Relaxed structures: Hf2Mo2C3

In Hf2Mo2C3, one Mo atom in 8 (3-fold site) was replaced by Fe, Nb or W. All runs used one cell of 28 atoms, in which the atoms and the lattice relaxed.

Hf2Mo2C3 (R3m), relaxed in PBEsol (VASP):
{"group": "R3m", "cell": {"a": 3.124, "c": 30.388}, "sites": [["C", "3a", 0, 0, 0.2496], ["C", "3a", 0, 0, 0.7548], ["C", "3a", 0, 0, 0.9974], ["Hf", "3a", 0, 0, 0.376], ["Hf", "3a", 0, 0, 0.8748], ["Mo", "3a", 0, 0, 0.125], ["Mo", "3a", 0, 0, 0.6223]]}

Fe substituting for Mo (3-fold site) in Hf2Mo2C3 (R3m), 1 in 8, relaxed in PBEsol (VASP):
{"group": "R3m", "cell": {"a": 6.238, "c": 30.087}, "sites": [["C", "3a", 0, 0, 0.2519], ["C", "3a", 0, 0, 0.5026], ["C", "3a", 0, 0, 0.7444], ["C", "9b", 0.167, 0.334, 0.8355], ["C", "9b", 0.1678, 0.3356, 0.5841], ["C", "9b", 0.1692, 0.3385, 0.0765], ["Fe", "3a", 0, 0, 0.3805], ["Hf", "3a", 0, 0, 0.1239], ["Hf", "3a", 0, 0, 0.625], ["Hf", "9b", 0.0006, 0.5003, 0.6268], ["Hf", "9b", 0.0007, 0.5003, 0.1229], ["Mo", "3a", 0, 0, 0.8774], ["Mo", "9b", 0.0023, 0.5011, 0.8778], ["Mo", "9b", 0.1685, 0.3371, 0.7077]]}

Nb substituting for Mo (3-fold site) in Hf2Mo2C3 (R3m), 1 in 8, relaxed in PBEsol (VASP):
{"group": "R3m", "cell": {"a": 6.256, "c": 30.544}, "sites": [["C", "3a", 0, 0, 0.2498], ["C", "3a", 0, 0, 0.7548], ["C", "3a", 0, 0, 0.9973], ["C", "9b", 0.167, 0.3339, 0.3307], ["C", "9b", 0.1673, 0.3346, 0.5833], ["C", "9b", 0.1674, 0.3349, 0.0873], ["Hf", "3a", 0, 0, 0.3751], ["Hf", "3a", 0, 0, 0.8746], ["Hf", "9b", 0.0006, 0.5003, 0.3757], ["Hf", "9b", 0.1678, 0.3355, 0.2091], ["Mo", "3a", 0, 0, 0.6228], ["Mo", "9b", 0.0026, 0.5013, 0.1247], ["Mo", "9b", 0.1669, 0.3338, 0.9557], ["Nb", "3a", 0, 0, 0.1259]]}

W substituting for Mo (3-fold site) in Hf2Mo2C3 (R3m), 1 in 8, relaxed in PBEsol (VASP):
{"group": "R3m", "cell": {"a": 6.242, "c": 30.448}, "sites": [["C", "3a", 0, 0, 0.25], ["C", "3a", 0, 0, 0.5025], ["C", "3a", 0, 0, 0.7454], ["C", "9b", 0.0002, 0.5001, 0.2504], ["C", "9b", 0.1668, 0.3336, 0.836], ["C", "9b", 0.1676, 0.3352, 0.0787], ["Hf", "3a", 0, 0, 0.1236], ["Hf", "3a", 0, 0, 0.6251], ["Hf", "9b", 0.1668, 0.3336, 0.4575], ["Hf", "9b", 0.1671, 0.3342, 0.9584], ["Mo", "3a", 0, 0, 0.8777], ["Mo", "9b", 0.0011, 0.5005, 0.3748], ["Mo", "9b", 0.167, 0.334, 0.211], ["W", "3a", 0, 0, 0.3751]]}
